Relaxed structures from a DFT study of Pb on Si's site in Si3N4 (P31c)

They can include metastable forms and reference structures, such as a clean host or a free molecule. Learned potentials proposed many of the starting structures, and made any amorphous part.

A periodic cell (N48PbSi35, charge -1, atomic moments summing to 0.7 μB), relaxed in r2SCAN:
84
Lattice="3.8763 -6.7139 5.6197 -7.7525 0 5.6197 -3.8763 -6.7139 -5.6197" pbc="T T T"
N -3.876 -6.727 -3.962
N -2.621 -8.838 -2.62
N -6.314 -6.687 -2.591
N -2.611 -4.633 -2.585
N -1.532 -11.142 -1.328
N -5.112 -9.269 -1.342
N -8.807 -6.425 -1.312
N -1.036 -6.395 -1.259
N -1.165 -2.618 -1.281
Si -3.564 -8.486 -1.214
N -5.502 -4.485 -1.208
N -3.855 -6.776 -1.113
Si -5.493 -6.199 -1.121
Si -2.572 -5.606 -1.129
Si -1.336 -10.035 -0.01
Si -6.19 -9.591 -0.03
Si -8.044 -7.293 -0.034
Si -0.1 -7.229 -0.043
Si -5.251 -3.207 -0.042
Si -2.328 -2.877 -0.027
N -2.759 -9.167 0.071
N -6.435 -6.777 0.182
N -2.701 -4.55 0.219
N -5.566 -9.009 1.518
N -8.819 -6.997 1.505
N -0.664 -6.861 1.478
N -1.694 -2.309 1.502
Si 0.328 -11.741 1.648
N -1.137 -10.833 1.553
Si -10.319 -7.846 1.627
Si -5.677 -7.261 1.642
N -5.009 -3.82 1.564
Si -1.63 -0.576 1.64
Pb -2.595 -7.725 1.679
N -4.298 -6.361 1.67
Si -3.656 -4.853 1.651
N -3.863 -11.193 2.52
N -7.747 -4.465 2.491
N 0.057 -4.407 2.577
Si -4.083 -12.877 2.807
Si -5.216 -10.145 2.807
Si -8.033 -6.149 2.816
Si -0.094 -6.099 2.822
Si -6.188 -3.768 2.799
Si 1.644 -3.803 2.822
Si -9.108 -3.442 2.811
Si -1.347 -3.429 2.788
Si -2.261 -10.623 2.883
N -6.493 -11.306 3.009
N 1.52 -6.665 3.036
N -2.612 -4.592 2.996
N -6.461 -6.785 3.08
N -6.555 -2.106 3.071
N -2.514 -9.032 3.358
N -5.059 -9.33 4.347
N -0.974 -6.368 4.321
N -5.549 -4.423 4.294
Si -6.433 -12.292 4.439
N -3.822 -6.745 4.387
Si -5.458 -6.163 4.364
Si -2.526 -5.595 4.409
Si -3.566 -8.462 4.534
Si 2.312 -6.131 4.454
Si -7.447 -1.706 4.472
N -0.002 -8.91 5.242
N -7.762 -8.944 5.319
N -3.911 -2.263 5.296
Si -6.197 -9.595 5.627
Si -0.196 -7.236 5.597
Si -5.241 -3.312 5.599
N -6.534 -11.293 5.838
N -6.19 -6.778 5.766
N 1.446 -6.712 5.83
N -2.65 -4.58 5.804
N -6.516 -2.147 5.839
N -2.68 -8.831 5.929
N -0.996 -7.02 7.142
N -5.018 -4.11 7.128
N -5.568 -9.028 7.161
Si -5.466 -7.288 7.249
Si -3.536 -5.01 7.237
Si -2.53 -7.827 7.302
N -3.834 -6.704 7.27
N -3.838 -6.726 10.112

A periodic cell (N48PbSi35, charge +1, atomic moments summing to 0.7 μB), relaxed in r2SCAN:
84
Lattice="3.8763 -6.7139 5.6197 -7.7525 0 5.6197 -3.8763 -6.7139 -5.6197" pbc="T T T"
N -3.877 -6.72 -3.953
N -2.633 -8.834 -2.619
N -6.315 -6.68 -2.592
N -2.622 -4.616 -2.585
N -1.581 -11.135 -1.321
N -5.093 -9.284 -1.331
N -8.793 -6.414 -1.299
N -1.029 -6.397 -1.278
N -1.166 -2.613 -1.282
Si -3.572 -8.472 -1.227
N -5.522 -4.462 -1.224
N -3.858 -6.753 -1.106
Si -5.508 -6.173 -1.135
Si -2.552 -5.585 -1.147
Si -0.123 -7.23 -0.056
Si -1.322 -10.037 -0.022
Si -6.183 -9.595 -0.025
Si -8.018 -7.277 -0.024
Si -5.242 -3.235 -0.02
Si -2.32 -2.874 -0.022
N -2.717 -9.079 0.083
N -6.391 -6.756 0.204
N -2.692 -4.558 0.219
N -1.149 -10.816 1.548
N -5.543 -9.02 1.523
N -8.801 -6.993 1.51
N -0.774 -6.848 1.466
N -1.698 -2.311 1.511
Si -10.302 -7.838 1.626
Si -5.639 -7.292 1.645
Si -3.618 -4.875 1.65
N -5.038 -3.951 1.55
Si -1.64 -0.584 1.638
Si 0.32 -11.723 1.651
Pb -2.538 -7.807 1.685
N -4.124 -6.503 1.655
N -3.872 -11.196 2.509
N -7.754 -4.457 2.491
N 0.046 -4.416 2.548
Si -4.092 -12.88 2.805
Si -5.223 -10.159 2.814
Si -8.015 -6.135 2.801
Si -0.121 -6.095 2.823
Si -6.195 -3.783 2.807
Si 1.629 -3.803 2.809
Si -9.109 -3.434 2.81
Si -1.345 -3.428 2.787
Si -2.278 -10.633 2.868
N -6.503 -11.311 3.018
N 1.49 -6.672 3.027
N -2.611 -4.601 3.004
N -6.402 -6.721 3.052
N -6.546 -2.112 3.063
N -2.56 -9.005 3.306
N -0.991 -6.39 4.316
N -5.547 -4.401 4.311
Si -6.426 -12.294 4.447
N -5.065 -9.335 4.35
N -3.839 -6.735 4.385
Si -5.48 -6.126 4.4
Si -2.518 -5.583 4.429
Si -3.588 -8.467 4.546
Si 2.285 -6.131 4.451
Si -7.445 -1.713 4.469
N -7.76 -8.938 5.321
N -0.008 -8.93 5.268
N -3.889 -2.246 5.305
Si -6.197 -9.601 5.631
Si -0.202 -7.25 5.603
Si -5.229 -3.286 5.606
N -6.551 -11.291 5.839
N -6.228 -6.756 5.788
N 1.44 -6.72 5.829
N -2.65 -4.579 5.817
N -6.508 -2.128 5.838
N -2.666 -8.837 5.916
N -1.005 -7.021 7.142
N -5.018 -4.098 7.131
N -5.571 -9.026 7.157
Si -3.546 -5 7.246
Si -2.527 -7.832 7.299
Si -5.483 -7.296 7.254
N -3.846 -6.708 7.257
N -3.851 -6.722 10.104

A periodic cell (N96PbSi71), relaxed in r2SCAN:
168
Lattice="0 13.4278 0 11.6288 6.7139 0 -3.8763 6.7139 -11.2395" pbc="T T T"
Si 7.569 19.669 -11.236
N -2.726 8.86 -11.025
N 1.256 11.328 -11.021
N 5.305 13.394 -11.042
N -2.428 13.501 -10.986
N 1.211 15.562 -11.03
N -2.622 17.997 -11.025
N 4.911 18.187 -10.999
N 1.414 20.123 -11.024
N 5.069 22.278 -11.023
N 2.715 9.358 -9.706
N -1.659 11.115 -9.706
N 2.856 13.129 -9.71
N -1.149 16.047 -9.718
N 2.169 17.83 -9.711
N -1.028 19.829 -9.709
N 6.722 19.828 -9.712
N 6.065 24.535 -9.717
Si 1.324 12.312 -9.595
Si 6.128 12.844 -9.604
Si -1.616 12.859 -9.595
N 0.012 13.433 -9.588
N 7.772 13.388 -9.601
Si 0.321 15.132 -9.601
Si -2.547 18.989 -9.604
Si 5.158 19.066 -9.574
Si 2.232 19.567 -9.595
N 3.845 20.183 -9.557
Si 4.176 21.866 -9.59
Si 8.107 15.075 -9.539
N 6.64 15.92 -9.441
N 0.013 8.944 -8.752
N 7.748 22.368 -8.755
N 3.874 15.672 -8.732
Si -2.307 16.302 -8.455
Si -0.228 7.259 -8.425
Si 1.574 9.607 -8.431
Si -1.326 9.983 -8.429
Si 3.659 13.979 -8.428
Si 2.517 16.706 -8.433
Si 7.531 20.682 -8.435
Si 6.402 23.41 -8.439
Si 5.43 16.314 -8.331
N -2.569 8.795 -8.195
N 1.207 11.293 -8.213
N -2.458 13.435 -8.215
N 5.297 13.436 -8.213
N 1.244 15.542 -8.211
N -2.665 17.987 -8.216
N 5.082 18.017 -8.198
N 1.409 20.152 -8.204
N 5.119 22.262 -8.211
N -1.023 7.003 -6.887
N 2.183 9.022 -6.903
N -1.159 10.802 -6.901
N 6.59 10.801 -6.906
N 2.845 13.726 -6.901
N -1.688 15.732 -6.93
N 2.711 17.523 -6.898
N 6.717 20.439 -6.911
Si 2.238 7.288 -6.786
Si 0.311 11.725 -6.789
Si 8.06 11.72 -6.801
N -0.005 13.425 -6.784
N 7.749 13.423 -6.794
Si -1.636 14 -6.799
Si 6.113 13.991 -6.779
Si 1.316 14.546 -6.79
Si 9.081 14.529 -6.772
N 6.009 15.721 -6.811
Si 4.18 18.442 -6.779
N 3.87 20.142 -6.774
Si 5.189 21.261 -6.792
N 0.008 17.901 -5.955
N 3.867 11.182 -5.943
N 7.741 17.88 -5.93
Si -1.346 16.874 -5.678
Si -0.216 6.152 -5.615
Si 2.518 10.149 -5.629
Si 5.44 10.533 -5.633
Si 3.645 12.866 -5.623
Si 6.386 16.857 -5.58
Si 1.572 17.242 -5.622
Si 9.319 17.225 -5.635
Si 7.517 19.572 -5.64
N 1.419 6.69 -5.394
N 5.079 8.845 -5.409
N 1.242 11.309 -5.406
N 8.999 11.31 -5.422
N 5.29 13.381 -5.402
N 8.951 15.543 -5.398
N 1.21 15.555 -5.402
N 5.103 18.013 -5.395
N 9.163 20.1 -5.425
N -1.177 16.035 -4.175
N -1.026 6.384 -4.079
N 2.711 9.322 -4.105
N 6.048 11.104 -4.098
N 2.833 13.115 -4.092
N 6.592 16.038 -4.059
N 2.172 17.819 -4.084
N 9.967 17.788 -4.123
N 6.693 19.818 -4.122
Si 2.236 6.125 -3.97
N 3.862 6.703 -3.976
Si 4.178 8.401 -3.991
Si 1.302 12.299 -3.981
Si 9.068 12.286 -3.985
Si 6.11 12.836 -3.977
N -0.024 13.418 -3.973
N 7.747 13.407 -3.983
Si 0.291 15.123 -3.988
Si 8.058 15.113 -3.973
Si 5.173 19.01 -3.986
Si 9.985 19.514 -4.02
N 7.69 8.903 -3.227
N 0.005 8.935 -3.132
N 3.868 15.656 -3.142
Si 9.252 9.553 -2.962
Si 7.506 7.215 -2.843
Si -0.221 7.253 -2.805
Si 1.576 9.59 -2.827
Si 6.37 9.959 -2.842
Si 3.641 13.973 -2.819
Si 5.434 16.317 -2.806
Si 2.52 16.687 -2.816
Si 10.283 16.683 -2.827
N 1.424 6.73 -2.581
N 5.093 8.813 -2.599
N 8.939 11.246 -2.605
N 1.211 11.273 -2.605
N 5.283 13.447 -2.595
N 1.226 15.537 -2.595
N 8.997 15.54 -2.601
N 5.091 18.006 -2.598
N 9.098 19.983 -2.638
N 9.895 8.774 -1.593
N 2.77 4.049 -1.278
N 6.723 7.021 -1.29
Si 9.976 7.12 -1.267
N 2.206 9.031 -1.299
N 6.566 10.79 -1.317
N 2.836 13.739 -1.278
N 10.594 13.759 -1.273
N 6.031 15.753 -1.268
N 10.471 17.502 -1.289
Si 4.207 5.007 -1.173
N 3.879 6.704 -1.166
Si 2.26 7.303 -1.168
Si 5.189 7.831 -1.174
Si 0.33 11.683 -1.171
Si 7.995 11.763 -1.214
N 0.005 13.372 -1.175
N 7.718 13.465 -1.215
Si 6.095 14.026 -1.173
Si 1.291 14.535 -1.172
Si 9.055 14.559 -1.173
N 0.191 4.639 -0.432
N 3.877 11.193 -0.325
N 7.753 17.904 -0.322
Pb 10.257 10.054 -0.071
Si 1.629 3.83 -0.002
Si 7.526 6.161 -0.007
Si 2.541 10.143 -0.014
Si 5.445 10.536 -0.011
Si 3.65 12.877 -0.006
Si 6.399 16.878 -0.001
Si 9.322 17.246 -0.008

A periodic cell (N96PbSi71, charge +2), relaxed in r2SCAN:
168
Lattice="0 13.4278 0 11.6288 6.7139 0 -3.8763 6.7139 -11.2395" pbc="T T T"
Si -2.177 10.551 -11.216
Si 2.526 23.586 -11.237
N -2.763 8.936 -11.066
N -2.425 13.085 -11.11
N 5.312 18.323 -11.11
N 1.277 11.342 -11.029
N 5.283 13.468 -11.041
N 1.23 15.558 -11.021
N -2.617 18.007 -11.029
N 1.397 20.108 -11.024
N 5.064 22.281 -11.027
Pb 4.994 16.016 -10.941
N 2.713 9.351 -9.706
N -1.579 11.055 -9.67
N 2.851 13.136 -9.718
N -1.163 16.025 -9.725
N 2.226 17.828 -9.728
N -1.034 19.828 -9.717
N 6.644 19.878 -9.666
N 6.061 24.553 -9.724
Si 1.312 12.302 -9.595
Si -1.617 12.773 -9.578
Si 6.143 12.85 -9.597
N -0.007 13.423 -9.602
N 7.76 13.438 -9.634
Si 0.307 15.115 -9.61
Si 8.052 15.158 -9.605
Si -2.562 19.016 -9.614
Si 2.214 19.577 -9.598
N 3.826 20.172 -9.568
Si 4.175 21.866 -9.59
N 6.583 16.014 -9.493
Si 5.139 19.088 -9.491
N 3.914 15.691 -8.807
N 7.745 22.387 -8.766
N 0.022 8.919 -8.73
Si -2.312 16.317 -8.454
Si -0.227 7.24 -8.428
Si 1.577 9.603 -8.425
Si -1.317 9.943 -8.402
Si 3.659 13.929 -8.425
Si 2.485 16.726 -8.424
Si 7.532 20.706 -8.449
Si 6.395 23.42 -8.435
N -2.616 8.808 -8.223
N 1.218 11.291 -8.21
N -2.462 13.438 -8.247
N 5.302 13.451 -8.216
N 1.256 15.533 -8.23
Si 5.528 16.358 -8.238
N -2.677 18.003 -8.232
N 5.053 18.011 -8.171
N 1.406 20.125 -8.198
N 5.114 22.265 -8.212
N -1.041 6.997 -6.904
N 2.191 9.02 -6.9
N -1.156 10.789 -6.892
N 6.583 10.808 -6.903
N 2.867 13.756 -6.901
N -1.688 15.731 -6.933
N 2.723 17.49 -6.892
N 6.724 20.452 -6.914
Si 2.236 7.291 -6.788
Si 0.312 11.712 -6.788
Si 8.059 11.717 -6.807
N 0 13.417 -6.8
N 7.742 13.417 -6.8
Si -1.633 13.998 -6.818
Si 6.116 13.977 -6.761
Si 1.31 14.543 -6.797
Si 9.063 14.53 -6.798
N 6 15.716 -6.755
N 3.869 20.146 -6.776
Si 5.193 21.271 -6.785
Si 4.164 18.452 -6.74
N 0.006 17.893 -5.955
N 3.868 11.18 -5.923
N 7.737 17.887 -5.926
Si -1.348 16.862 -5.665
Si -0.223 6.151 -5.633
Si 2.519 10.139 -5.615
Si 5.446 10.537 -5.616
Si 3.645 12.862 -5.606
Si 1.564 17.234 -5.611
Si 9.317 17.224 -5.635
Si 7.522 19.584 -5.645
Si 6.392 16.873 -5.539
N 1.417 6.678 -5.412
N 5.083 8.85 -5.397
N 1.247 11.305 -5.407
N 8.996 11.297 -5.431
N 5.29 13.372 -5.393
N 1.211 15.547 -5.415
N 8.939 15.543 -5.417
N 5.106 18.025 -5.381
N 9.171 20.101 -5.44
N -1.035 6.393 -4.107
N 2.703 9.311 -4.084
N 6.07 11.106 -4.071
N 2.828 13.115 -4.088
N -1.158 16.028 -4.143
N 2.189 17.818 -4.093
N 9.97 17.791 -4.128
N 6.703 19.841 -4.12
Si 2.235 6.126 -3.991
N 3.863 6.714 -3.969
Si 4.182 8.413 -3.978
Si 1.31 12.279 -3.976
Si 9.066 12.302 -4.023
Si 6.113 12.841 -3.966
N -0.011 13.406 -3.982
N 7.746 13.418 -3.981
Si 0.312 15.107 -4.001
Si 8.056 15.123 -3.987
N 6.593 16.041 -4.046
Si 5.18 19.029 -3.976
Si 9.998 19.513 -4.041
N 7.748 8.919 -3.168
N 3.88 15.652 -3.159
N -0.025 8.914 -3.087
Si 7.527 7.227 -2.85
Si 9.314 9.59 -2.908
Si -0.253 7.225 -2.803
Si 1.558 9.551 -2.803
Si 6.419 9.96 -2.829
Si 3.634 13.977 -2.818
Si 5.435 16.32 -2.801
Si 2.538 16.683 -2.826
Si 10.274 16.699 -2.824
N 9.127 20.015 -2.651
N 1.395 6.707 -2.615
N 5.117 8.841 -2.587
N 1.217 11.247 -2.599
N 8.957 11.278 -2.635
N 5.271 13.431 -2.586
N 1.232 15.544 -2.614
N 8.963 15.588 -2.609
N 5.115 18.013 -2.599
N 9.946 8.878 -1.456
N 2.813 4.015 -1.282
N 6.742 7.047 -1.285
Si 10.02 7.143 -1.306
N 2.159 8.958 -1.254
N 10.458 13.691 -1.325
N 2.827 13.753 -1.274
N 6.025 15.754 -1.261
N 10.468 17.529 -1.287
Si 4.224 5.005 -1.182
N 3.888 6.703 -1.185
Si 2.231 7.21 -1.202
Si 5.182 7.837 -1.181
N 6.702 10.739 -1.223
Si 0.34 11.689 -1.178
Si 8.093 11.825 -1.248
N 0.023 13.388 -1.193
N 7.687 13.478 -1.202
Si 6.062 14.029 -1.167
Si 1.29 14.577 -1.177
Si 8.992 14.607 -1.206
N 0.617 5.157 -0.264
N 3.876 11.176 -0.338
N 7.765 17.902 -0.326
Si 7.504 6.137 -0.019
Si 2.524 10.122 -0.017
Si 5.438 10.536 -0.003
Si 10.762 12.602 -0.041
Si 3.629 12.872 -0.013
Si 9.332 17.24 -0.01

A periodic cell (N96PbSi71, charge -2), relaxed in r2SCAN:
168
Lattice="0 13.4278 0 11.6288 6.7139 0 -3.8763 6.7139 -11.2395" pbc="T T T"
Si -0.221 19.598 -11.238
Si 2.511 23.581 -11.221
Si 5.456 23.959 -11.237
N 5.335 13.321 -11.079
N -2.687 8.839 -11.005
N 1.257 11.334 -11.01
N -2.467 13.515 -10.975
N 1.211 15.568 -11.028
Pb 4.652 15.952 -11.029
N -2.619 17.997 -11.015
N 4.982 18.186 -11.019
N 1.431 20.107 -11.015
N 5.075 22.282 -11.008
N 2.711 9.343 -9.692
N -1.702 11.121 -9.732
N 2.866 13.141 -9.702
N -1.142 16.059 -9.703
N 2.177 17.812 -9.682
N -1.022 19.821 -9.703
N 6.728 19.834 -9.707
N 6.066 24.533 -9.703
Si 1.32 12.319 -9.59
Si -1.646 12.85 -9.618
Si 6.136 12.845 -9.6
N 0.003 13.434 -9.584
N 7.758 13.412 -9.609
Si 0.319 15.13 -9.595
Si 7.975 15.159 -9.62
Si -2.562 19.019 -9.607
Si 5.202 19.017 -9.606
Si 2.261 19.562 -9.585
Si 4.183 21.848 -9.581
N 6.476 15.888 -9.526
N 3.868 20.169 -9.531
N -0.009 8.953 -8.749
N 7.752 22.376 -8.739
Si -1.382 9.988 -8.475
N 3.869 15.671 -8.521
Si 7.533 20.678 -8.452
Si -0.23 7.267 -8.432
Si 1.556 9.606 -8.429
Si 3.653 13.955 -8.372
Si -2.306 16.314 -8.442
Si 2.501 16.715 -8.365
Si 6.404 23.41 -8.428
Si 5.494 16.329 -8.273
N -2.648 8.825 -8.231
N 1.213 11.297 -8.208
N -2.453 13.445 -8.211
N 5.286 13.408 -8.191
N 1.235 15.537 -8.194
N -2.669 18.001 -8.22
N 5.086 18.021 -8.169
N 1.412 20.161 -8.205
N 5.116 22.271 -8.198
N -1.038 7.026 -6.898
N 2.171 9.026 -6.896
N -1.17 10.795 -6.92
N 6.594 10.805 -6.896
N 2.817 13.687 -6.871
N -1.688 15.741 -6.912
N 2.69 17.567 -6.862
N 6.724 20.448 -6.904
Si 2.237 7.291 -6.781
Si 0.299 11.716 -6.793
Si 8.065 11.726 -6.8
N -0.012 13.419 -6.777
N 7.744 13.421 -6.794
Si -1.64 14.005 -6.798
Si 6.116 13.989 -6.768
Si 1.303 14.539 -6.771
Si 9.052 14.556 -6.813
N 6.045 15.72 -6.757
Si 4.185 18.456 -6.763
N 3.871 20.155 -6.752
Si 5.196 21.265 -6.787
N 3.872 11.173 -5.925
N -0.003 17.914 -5.947
N 7.742 17.895 -5.906
Si -0.231 6.171 -5.618
Si 2.516 10.146 -5.621
Si 5.451 10.532 -5.618
Si 3.643 12.853 -5.598
Si -1.352 16.876 -5.645
Si 9.321 17.227 -5.641
Si 1.556 17.258 -5.594
Si 7.519 19.589 -5.628
Si 6.395 16.87 -5.544
N 1.414 6.696 -5.392
N 5.094 8.846 -5.397
N 1.238 11.308 -5.405
N 8.999 11.32 -5.422
N 5.287 13.376 -5.391
N 8.942 15.549 -5.409
N 1.207 15.562 -5.397
N 5.107 18.027 -5.371
N 9.165 20.111 -5.418
N -1.158 2.628 -4.139
N -1.033 6.405 -4.085
N 2.723 9.322 -4.097
N 6.066 11.104 -4.088
N 2.836 13.108 -4.073
N 2.168 17.829 -4.065
N 9.983 17.787 -4.131
N 6.7 19.846 -4.105
Si 2.233 6.137 -3.959
N 3.865 6.714 -3.962
Si 4.197 8.41 -3.975
Si 1.301 12.295 -3.973
Si 9.065 12.292 -3.982
Si 6.116 12.839 -3.964
N -0.02 13.417 -3.981
N 7.745 13.422 -3.989
Si 0.296 15.127 -3.969
Si 8.066 15.123 -3.968
N 6.603 16.059 -4.025
Si 5.18 19.025 -3.959
Si 9.988 19.515 -4.015
N 0.009 8.933 -3.139
N 7.766 8.927 -3.113
N 3.873 15.668 -3.144
Si -0.23 7.249 -2.788
Si 7.539 7.229 -2.821
Si 1.579 9.575 -2.819
Si 9.375 9.585 -2.81
Si 6.425 9.978 -2.812
Si 3.635 13.988 -2.802
Si 5.429 16.327 -2.784
Si 2.516 16.694 -2.788
Si 10.294 16.685 -2.827
N 1.426 6.754 -2.582
N 5.13 8.822 -2.591
N 1.216 11.26 -2.604
N 8.929 11.279 -2.615
N 5.282 13.454 -2.591
N 1.263 15.506 -2.607
N 9.002 15.556 -2.599
N 5.083 18.015 -2.575
N 9.117 19.97 -2.625
N 10.046 8.829 -1.48
N 2.746 4.04 -1.259
N 6.714 6.985 -1.287
Si 10.047 7.178 -1.293
N 2.211 9.031 -1.288
N 6.575 10.856 -1.305
N 2.847 13.745 -1.264
N 10.592 13.773 -1.268
N 10.483 17.489 -1.281
N 3.868 6.707 -1.154
Si 5.186 7.822 -1.171
Si 0.34 11.675 -1.168
Si 8.076 11.813 -1.186
N 0.041 13.351 -1.189
N 7.728 13.503 -1.222
Si 6.103 14.023 -1.168
Si 9.075 14.572 -1.165
N 6.012 15.752 -1.247
Si 4.167 4.996 -1.15
Si 2.232 7.294 -1.137
Si 1.287 14.558 -1.145
N 0.066 4.564 -0.503
N 3.878 11.196 -0.313
N 7.749 17.878 -0.308
Si 1.449 3.841 -0.043
Si 7.535 6.13 -0.01
Si 2.54 10.145 -0.003
Si 5.449 10.555 -0.006
Si 11.407 12.805 -0.029

A periodic cell (N96PbSi71, charge -1, atomic moments summing to 0.7 μB), relaxed in r2SCAN:
168
Lattice="0 13.4278 0 11.6288 6.7139 0 -3.8763 6.7139 -11.2395" pbc="T T T"
Si -0.223 19.597 -11.238
Si 2.515 23.58 -11.222
Si 5.456 23.962 -11.235
N 5.33 13.345 -11.073
N 5.131 18.218 -11.069
N -2.703 8.848 -11.013
N 1.255 11.331 -11.011
N -2.485 13.428 -11.016
N 1.216 15.571 -11.026
Pb 4.652 15.956 -11.028
N -2.619 18 -11.015
N 1.428 20.106 -11.013
N 5.077 22.282 -11.007
N 2.712 9.34 -9.694
N -1.698 11.108 -9.717
N 2.864 13.144 -9.701
N -1.151 16.044 -9.71
N 2.205 17.81 -9.694
N -1.024 19.829 -9.705
N 6.73 19.841 -9.683
N 6.066 24.536 -9.703
Si 1.322 12.319 -9.59
Si -1.645 12.84 -9.611
Si 6.135 12.846 -9.6
N -0.005 13.429 -9.594
N 7.758 13.417 -9.609
Si 0.319 15.129 -9.596
Si 7.976 15.156 -9.605
Si -2.561 19.02 -9.608
Si 5.201 19.015 -9.601
Si 2.26 19.561 -9.586
Si 4.184 21.847 -9.581
N 6.496 15.924 -9.535
N 3.873 20.16 -9.549
N -0.006 8.952 -8.749
N 7.754 22.381 -8.741
N 3.874 15.67 -8.531
Si -0.227 7.265 -8.43
Si 1.561 9.606 -8.427
Si -1.372 9.976 -8.447
Si 3.656 13.955 -8.371
Si -2.304 16.319 -8.441
Si 2.507 16.714 -8.367
Si 7.536 20.694 -8.427
Si 6.403 23.414 -8.426
Si 5.497 16.328 -8.276
N -2.644 8.821 -8.227
N 1.209 11.297 -8.21
N -2.452 13.448 -8.218
N 5.292 13.416 -8.194
N 1.238 15.538 -8.199
N -2.667 18.005 -8.222
N 5.081 18.019 -8.177
N 1.415 20.159 -8.209
N 5.121 22.266 -8.201
N -1.036 7.025 -6.899
N 2.175 9.027 -6.896
N -1.167 10.798 -6.912
N 6.593 10.806 -6.895
N 2.819 13.689 -6.872
N -1.686 15.74 -6.915
N 2.694 17.564 -6.864
N 6.726 20.451 -6.895
Si 2.238 7.293 -6.784
Si 0.305 11.718 -6.788
Si 8.067 11.724 -6.8
N -0.009 13.421 -6.781
N 7.746 13.421 -6.793
Si -1.634 14.007 -6.798
Si 6.118 13.99 -6.766
Si 1.306 14.541 -6.773
Si 9.055 14.552 -6.806
N 6.051 15.723 -6.762
Si 4.183 18.459 -6.766
N 3.872 20.157 -6.758
Si 5.195 21.268 -6.782
N 3.874 11.176 -5.92
N -0.001 17.914 -5.945
N 7.745 17.899 -5.909
Si -0.227 6.171 -5.623
Si 2.521 10.146 -5.618
Si 5.453 10.536 -5.613
Si 3.645 12.857 -5.598
Si -1.348 16.875 -5.647
Si 9.322 17.231 -5.636
Si 1.559 17.258 -5.596
Si 7.521 19.59 -5.62
Si 6.398 16.873 -5.547
N 1.417 6.697 -5.396
N 5.095 8.848 -5.395
N 1.243 11.308 -5.402
N 9.003 11.318 -5.423
N 5.289 13.381 -5.389
N 1.215 15.563 -5.399
N 8.947 15.552 -5.408
N 5.109 18.03 -5.378
N 9.168 20.113 -5.419
N -1.033 6.408 -4.092
N 2.722 9.323 -4.091
N 6.071 11.11 -4.084
N 2.838 13.112 -4.073
N -1.155 16.052 -4.139
N 2.173 17.832 -4.066
N 9.979 17.796 -4.127
N 6.704 19.846 -4.097
Si 2.238 6.14 -3.969
N 3.869 6.719 -3.959
Si 4.199 8.417 -3.973
Si 1.304 12.298 -3.973
Si 9.065 12.298 -3.992
Si 6.117 12.845 -3.963
N -0.016 13.42 -3.979
N 7.746 13.426 -3.986
Si 0.302 15.128 -3.976
Si 8.066 15.126 -3.973
N 6.603 16.06 -4.029
Si 5.182 19.027 -3.965
Si 9.991 19.523 -4.013
N 0.007 8.94 -3.137
N 7.768 8.932 -3.104
N 3.874 15.669 -3.133
Si 7.54 7.234 -2.817
Si -0.232 7.258 -2.806
Si 1.578 9.582 -2.817
Si 9.376 9.584 -2.816
Si 6.429 9.986 -2.81
Si 3.639 13.985 -2.802
Si 5.434 16.328 -2.786
Si 2.519 16.693 -2.798
Si 10.292 16.694 -2.827
N 1.417 6.744 -2.59
N 5.132 8.831 -2.586
N 1.218 11.265 -2.601
N 8.944 11.281 -2.626
N 5.283 13.455 -2.587
N 1.259 15.517 -2.605
N 8.999 15.564 -2.601
N 5.081 18.016 -2.579
N 9.123 19.989 -2.622
N 10.063 8.855 -1.47
N 2.743 4.057 -1.26
N 6.715 6.991 -1.282
Si 10.049 7.194 -1.29
N 2.196 9.022 -1.28
N 6.601 10.86 -1.294
N 2.846 13.751 -1.263
N 10.581 13.781 -1.28
N 10.48 17.494 -1.28
Si 4.184 5.009 -1.154
N 3.866 6.711 -1.156
Si 2.231 7.288 -1.159
Si 5.187 7.83 -1.17
Si 0.338 11.677 -1.167
Si 8.105 11.819 -1.197
N 0.039 13.356 -1.185
N 7.729 13.499 -1.216
Si 6.101 14.021 -1.164
Si 1.286 14.552 -1.157
Si 9.058 14.587 -1.172
N 6.018 15.752 -1.25
N 0.155 4.619 -0.541
N 3.881 11.193 -0.314
N 7.75 17.881 -0.309
Si 1.548 3.799 -0.006
Si 7.535 6.131 -0.007
Si 2.539 10.146 -0.003
Si 5.454 10.557 -0.009
Si 11.335 12.874 -0.002
